Relaxed structures: La2O2S

In La2O2S, every La atom was replaced by Y or Bi. Each began in the structure of La2O2S, and the atoms and the lattice relaxed within its symmetry.

La2O2S (P-3m1), relaxed in PBEsol (VASP):
{"group": "P-3m1", "cell": {"a": 4.016, "c": 6.872}, "sites": [["La", "2d", "1/3", "2/3", 0.2204], ["O", "2d", "1/3", "2/3", 0.8715], ["S", "1b", 0, 0, 0.5]]}

La2O2S (P-3m1), relaxed in PBE (SIESTA):
{"group": "P-3m1", "cell": {"a": 4.082, "c": 6.974}, "sites": [["La", "2d", "1/3", "2/3", 0.2205], ["O", "2d", "1/3", "2/3", 0.8715], ["S", "1b", 0, 0, 0.5]]}

Y2O2S (P-3m1), relaxed in PBEsol (VASP):
{"group": "P-3m1", "cell": {"a": 3.761, "c": 6.535}, "sites": [["O", "2d", "1/3", "2/3", 0.8701], ["S", "1b", 0, 0, 0.5], ["Y", "2d", "1/3", "2/3", 0.2178]]}

Y2O2S (P-3m1), relaxed in RPBE (GPAW):
{"group": "P-3m1", "cell": {"a": 3.829, "c": 6.668}, "sites": [["O", "2d", "1/3", "2/3", 0.8707], ["S", "1b", 0, 0, 0.5], ["Y", "2d", "1/3", "2/3", 0.2166]]}

Y2O2S (P-3m1), relaxed in r2SCAN (GPAW):
{"group": "P-3m1", "cell": {"a": 3.788, "c": 6.592}, "sites": [["O", "2d", "1/3", "2/3", 0.8709], ["S", "1b", 0, 0, 0.5], ["Y", "2d", "1/3", "2/3", 0.2169]]}

Y2O2S (P-3m1), relaxed in PBE (SIESTA):
{"group": "P-3m1", "cell": {"a": 3.81, "c": 6.613}, "sites": [["O", "2d", "1/3", "2/3", 0.8701], ["S", "1b", 0, 0, 0.5], ["Y", "2d", "1/3", "2/3", 0.2181]]}

Bi2O2S (P-3m1), relaxed in PBEsol (VASP):
{"group": "P-3m1", "cell": {"a": 3.942, "c": 6.762}, "sites": [["Bi", "2d", "1/3", "2/3", 0.2233], ["O", "2d", "1/3", "2/3", 0.8779], ["S", "1b", 0, 0, 0.5]]}

Bi2O2S (P-3m1), relaxed in RPBE (GPAW):
{"group": "P-3m1", "cell": {"a": 4.032, "c": 6.881}, "sites": [["Bi", "2d", "1/3", "2/3", 0.2217], ["O", "2d", "1/3", "2/3", 0.8786], ["S", "1b", 0, 0, 0.5]]}

Bi2O2S (P-3m1), relaxed in PBE (SIESTA):
{"group": "P-3m1", "cell": {"a": 4.033, "c": 6.881}, "sites": [["Bi", "2d", "1/3", "2/3", 0.224], ["O", "2d", "1/3", "2/3", 0.8771], ["S", "1b", 0, 0, 0.5]]}

Y2O2S (P-3m1), held on the lattice of La2O2S, relaxed in PBEsol (VASP):
{"group": "P-3m1", "cell": {"a": 4.016, "c": 6.872}, "sites": [["O", "2d", "1/3", "2/3", 0.877], ["S", "1b", 0, 0, 0.5], ["Y", "2d", "1/3", "2/3", 0.2078]]}

Y2O2S (P-3m1), held on the lattice of La2O2S, relaxed in RPBE (GPAW):
{"group": "P-3m1", "cell": {"a": 4.104, "c": 7.031}, "sites": [["O", "2d", "1/3", "2/3", 0.8799], ["S", "1b", 0, 0, 0.5], ["Y", "2d", "1/3", "2/3", 0.2052]]}

Y2O2S (P-3m1), held on the lattice of La2O2S, relaxed in r2SCAN (GPAW):
{"group": "P-3m1", "cell": {"a": 4.061, "c": 6.965}, "sites": [["O", "2d", "1/3", "2/3", 0.8792], ["S", "1b", 0, 0, 0.5], ["Y", "2d", "1/3", "2/3", 0.206]]}

Y2O2S (P-3m1), held on the lattice of La2O2S, relaxed in PBE (SIESTA):
{"group": "P-3m1", "cell": {"a": 4.082, "c": 6.975}, "sites": [["O", "2d", "1/3", "2/3", 0.8782], ["S", "1b", 0, 0, 0.5], ["Y", "2d", "1/3", "2/3", 0.2074]]}
